Computed properties of Sr2CuWS6 (I4/m)

Sr2CuWS6 was built from Sr2CuWO6 (I4/m) by replacing O by S.

Method
Structure relaxed by r2SCAN in our DFT code. Also run on that structure: PBEsol+SOC (VASP). Relaxed separately: the hybrid HSE06 (our DFT code) and PBEsol (our DFT code).

Computing times, on virtual CPUs of a shared Intel Xeon server
Method | k-points | One run
r2SCAN (our DFT code) | 7×7×7 | 1.8 min on 1 CPU
PBEsol (our DFT code) | 7×7×7 | 76 s on 1 CPU
PBEsol+SOC (VASP) | 7×7×7 | not given
r2SCAN (our DFT code, second run) | 7×7×7 | 88 s on 1 CPU
HSE06 (our DFT code) | 7×7×7 | 87 s on 8 CPUs
PBEsol+DMFT (w2dynamics) | 6×6×6 | not given
One run is the wall time to compute the 10-atom cell from scratch, at fixed geometry with those k-points, plus any analysis of its bands, orbitals and charges, which differs between methods. DMFT's k-points and times are for primitive cells, which can have fewer atoms, and one run covers its bands and all the iterations of its loop.

A machine-learned potential finds that this structure, once disturbed, distorts and gains at least 47 meV per atom. The formation energy's elemental references include the S8 molecule. HSE06 tends to make a metal's bands too wide and its moments too large, so a GGA is often nearer to measurement. The density of states is a broadened average over interpolated bands, and can be 20% or more from the value at the Fermi level itself.

Properties
Property | Method and value
Formation energy (eV/atom) | r2SCAN gives −1.136, HSE06 gives −0.979, PBEsol gives −1.003
Volume per atom (Å³) | r2SCAN gives 21.21, HSE06 gives 21.19, PBEsol gives 20.40
Bulk modulus (GPa) | PBEsol gives 70
Density of states at E_F (states/eV per atom) | r2SCAN gives 0.33, HSE06 gives 0.30, PBEsol gives 0.53, PBEsol+SOC gives 0.46
Shear modulus (GPa) | PBEsol gives 21
Debye temperature from elasticity (K) | PBEsol gives 254
Highest phonon at Γ (cm⁻¹) | r2SCAN gives 418, PBEsol gives 408

It has no band gap in r2SCAN. It has none in HSE06 either. Dynamical mean-field theory (PBEsol+DMFT in w2dynamics; U = 9.4 eV and J = 0.98 eV on Cu d; a static U of 3 eV on S p) describes the paramagnet at 600 K. Such results depend on U and J, and some true Mott insulators stay metals. The paramagnet is a Fermi liquid. It has a mass enhancement of 1.0 and no large unscreened d moment.

Stability
At 0 K, r2SCAN finds it unstable, with imaginary vibration at the zone centre (down to 98i cm⁻¹).

Structure
The crystal is tetragonal (I4/m). Its primitive cell in fractional coordinates:
a, b, c = 6.975, 6.975, 6.975 Å; α, β, γ = 126.49°, 126.49°, 79.08°
S 0.272 0.272 0
S 0.728 0.728 0
S 0.3271 0.1673 0.4944
S 0.6729 0.8327 0.5056
S 0.1673 0.6729 0.8402
S 0.8327 0.3271 0.1598
Cu 0 0 0
Sr 0.75 0.25 0.5
Sr 0.25 0.75 0.5
W 0.5 0.5 0